Relaxed structures: CoPt

Films of CoPt with (11-20) faces were cut to different thicknesses. Each has the bulk's composition, and bare surfaces. Indices refer to the conventional cell of the ordered crystal (R-3m). On the cubic axes of the simpler crystal in which Co and Pt aren't told apart, (11-20) is of the type {110}. The in-plane lattice was held at the bulk's, and all atoms relaxed.

The (11-20) surface of CoPt (R-3m), 5.3 Å film, spin-polarized, relaxed in PBEsol (VASP):
8
Lattice="4.5168 0.002 0 -1.573 4.3375 0 0 0 16.9978" pbc="T T F"
Pt 2.258 0.001 6.525
Co -0.787 2.169 6.79
Co 0 0 7.791
Pt 1.472 2.17 7.751
Pt 2.258 0.001 9.246
Co -0.787 2.169 9.207
Co 0 0 10.208
Pt 1.472 2.17 10.473

The (11-20) surface of CoPt (R-3m), 6.7 Å film, spin-polarized, relaxed in PBEsol (VASP):
10
Lattice="4.5168 0.002 0 -1.573 4.3375 0 0 0 18.3304" pbc="T T F"
Pt 2.258 0.001 6.54
Co -0.787 2.169 6.776
Co 0 0 7.831
Pt 1.472 2.17 7.757
Pt 2.258 0.001 9.165
Co -0.787 2.169 9.165
Co 0 0 10.5
Pt 1.472 2.17 10.573
Co -0.787 2.169 11.554
Pt 2.258 0.001 11.79

The (11-20) surface of CoPt (R-3m), 8.0 Å film, spin-polarized, relaxed in PBEsol (VASP):
12
Lattice="4.5168 0.002 0 -1.573 4.3375 0 0 0 19.663" pbc="T T F"
Pt 2.258 0.001 6.517
Co -0.787 2.169 6.792
Co 0 0 7.825
Pt 1.472 2.17 7.773
Pt 2.258 0.001 9.165
Co -0.787 2.169 9.206
Co 0 0 10.456
Pt 1.472 2.17 10.498
Co -0.787 2.169 11.838
Pt 2.258 0.001 11.89
Co 0 0 12.871
Pt 1.472 2.17 13.146

The (11-20) surface of CoPt (R-3m), 9.3 Å film, spin-polarized, relaxed in PBEsol (VASP):
14
Lattice="4.5168 0.002 0 -1.573 4.3375 0 0 0 20.9956" pbc="T T F"
Pt 2.258 0.001 6.548
Co -0.787 2.169 6.796
Pt 1.472 2.17 7.757
Co 0 0 7.853
Pt 2.258 0.001 9.179
Co -0.787 2.169 9.191
Co 0 0 10.498
Pt 1.472 2.17 10.498
Pt 2.258 0.001 11.817
Co -0.787 2.169 11.805
Co 0 0 13.142
Pt 1.472 2.17 13.239
Co -0.787 2.169 14.199
Pt 2.258 0.001 14.448
